Relaxed structures: ZrTiO4

In ZrTiO4, one Ti atom in 4 was replaced by V, Nb or Bi. All runs used one cell of 24 atoms, in which the atoms and the lattice relaxed.

ZrTiO4 (P21), relaxed in PBE (VASP):
{"group": "P2_1", "cell": {"a": 5.03, "b": 5.09, "c": 5.216, "beta": 99.4}, "sites": [["O", "2a", 0.0564, 0.31, 0.0879], ["O", "2a", 0.084, 0.155, 0.6089], ["O", "2a", 0.4442, 0.7666, 0.2117], ["O", "2a", 0.4516, 0.748, 0.7332], ["Ti", "2a", 0.2745, 0.0597, 0.9652], ["Zr", "2a", 0.2798, 0.4607, 0.4601]]}

V substituting for Ti in ZrTiO4 (P21), 1 in 4, spin-polarized, relaxed in PBE (VASP):
24
Lattice="-4.1713 0.0128 -5.1369 5.0138 5.0826 -0.0053 5.0204 -5.089 0.0148" pbc="T T T"
Ti -0.56 -2.234 -4.949
V -0.524 2.853 -4.931
O 1.054 -3.502 -4.678
O 1.034 1.598 -4.699
O 2.909 -1.193 -4.04
O 2.888 3.904 -4.046
O -1.641 1.265 -3.781
O 3.355 1.261 -3.771
O 0.09 -1.759 -3.113
O 5.094 -1.774 -3.115
Zr 1.87 -2.734 -2.773
Zr 1.861 2.354 -2.764
Zr -1.017 -0.192 -2.361
Zr 3.996 -0.186 -2.36
O 0.766 0.782 -2.012
O 5.783 0.77 -2.019
O 2.477 -1.266 -1.358
O 7.503 -1.275 -1.351
O 2.974 -3.716 -1.085
O 2.986 1.367 -1.083
O 4.807 -0.969 -0.445
O 4.762 4.131 -0.447
Ti 1.433 0.312 -0.173
Ti 6.42 0.287 -0.183

Nb substituting for Ti in ZrTiO4 (P21), 1 in 4, spin-polarized, relaxed in PBE (VASP):
24
Lattice="-4.1792 0.0014 -5.1325 5.0478 5.1315 -0.0138 5.0513 -5.135 -0.0139" pbc="T T T"
Nb -0.549 2.836 -4.951
Ti -0.505 -2.297 -4.941
O 1.096 -3.478 -4.715
O 1.071 1.678 -4.732
O 2.936 -1.228 -4.033
O 2.903 3.954 -4.025
O 3.38 1.236 -3.797
O -1.628 1.296 -3.788
O 0.072 -1.812 -3.066
O 5.155 -1.797 -3.092
Zr 1.869 -2.772 -2.762
Zr 1.916 2.364 -2.806
Zr -1.015 -0.17 -2.384
Zr 4.02 -0.21 -2.359
O 0.791 0.771 -2.068
O 5.824 0.752 -2.062
O 2.514 -1.3 -1.368
O 7.579 -1.312 -1.375
O 3.012 -3.771 -1.141
O 3.023 1.373 -1.136
O 4.829 -0.91 -0.418
O 4.825 4.239 -0.433
Ti 1.381 0.273 -0.206
Ti 6.441 0.263 -0.235

Bi substituting for Ti in ZrTiO4 (P21), 1 in 4, spin-polarized, relaxed in PBE (VASP):
24
Lattice="-4.4473 -0.0851 -5.59 5.2149 5.1069 0.2036 5.0892 -4.9872 0.1261" pbc="T T T"
Ti -0.84 -2.298 -5.327
Bi -0.673 2.586 -5.209
O 0.93 -3.642 -4.817
O 1.138 1.302 -4.664
O -2.272 -1.168 -4.585
O 2.795 -1.017 -4.245
O 0.046 -1.501 -3.613
O 3.282 -3.591 -3.519
O 3.583 1.536 -3.493
O 5.37 -1.417 -3.314
Zr 1.578 -2.598 -2.884
Zr 1.851 2.324 -2.811
Zr -1.098 -0.173 -2.579
Zr 4.081 -0.158 -2.372
O 0.546 0.969 -2.023
O 5.73 1.035 -1.763
O 2.612 -1.405 -1.547
O 7.636 -1.153 -1.419
O 2.787 1.139 -0.991
O 5.181 3.98 -0.707
O 4.913 -1.075 -0.535
O 8.123 1.254 -0.536
Ti 1.219 0.174 -0.256
Ti 6.548 0.207 -0.117
